Li3HfZr2Se6 (P-31m)

Li3HfZr2Se6 was built from LiZrSe2 (P-3m1) by replacing 33.3% of the Zr by Hf in an ordered pattern.

We optimised the atoms and lattice with plane-wave r2SCAN in our DFT code, keeping the symmetry. For comparison we relaxed it with the hybrid HSE06 (our DFT code) and PBEsol (our DFT code).

Computing times, on virtual CPUs of a shared AMD EPYC server
Method | k-points | One run
r2SCAN (our DFT code) | 5×5×5 | 53 s on 1 CPU
r2SCAN (GPAW) | 5×5×5 | not given
PBEsol (our DFT code) | 5×5×5 | 27 s on 1 CPU
SCAN+rVV10 (VASP) | 5×5×5 | not given
rSCAN (GPAW) | 5×5×5 | not given
HSE06 (our DFT code) | 5×5×5 | 49 s on 6 CPUs
One run is the wall time to compute the 12-atom cell from scratch, at fixed geometry with those k-points, plus any analysis of its bands, orbitals and charges, which differs between methods.

HSE06 tends to make a metal's bands too wide and its moments too large, so a GGA is often nearer to measurement. The density of states is a broadened average over interpolated bands, and can be 20% or more from the value at the Fermi level itself.

data_Li3HfZr2Se6
_symmetry_space_group_name_H-M 'P-31m'
_symmetry_Int_Tables_number 162
_cell_length_a 6.474
_cell_length_b 6.474
_cell_length_c 6.649
_cell_angle_alpha 90
_cell_angle_beta 90
_cell_angle_gamma 120
loop_
_atom_site_label
_atom_site_fract_x
_atom_site_fract_y
_atom_site_fract_z
Li1 0 0 0
Li2 0.3333 0.6667 0
Se1 0 0.3296 0.2507
Hf1 0 0 0.5
Zr1 0.3333 0.6667 0.5

At 0 K, r2SCAN finds no imaginary vibration at the zone centre.

Property | Method and value
Formation energy (eV/atom) | r2SCAN gives −1.530, HSE06 gives −1.491, PBEsol gives −1.382
Volume per atom (Å³) | r2SCAN gives 20.11, HSE06 gives 19.82, PBEsol gives 19.29
Bulk modulus (GPa) | HSE06 gives 57, PBEsol gives 58
Density of states within 0.4 eV of E_F (states/eV per atom) | r2SCAN gives 0.40, HSE06 gives 0.33, PBEsol gives 0.38
Shear modulus (GPa) | HSE06 gives 39, PBEsol gives 40
Debye temperature from elasticity (K) | HSE06 gives 311, PBEsol gives 315

It has no band gap in r2SCAN, and the states at the Fermi level are mainly Zr d. It has none in HSE06 either.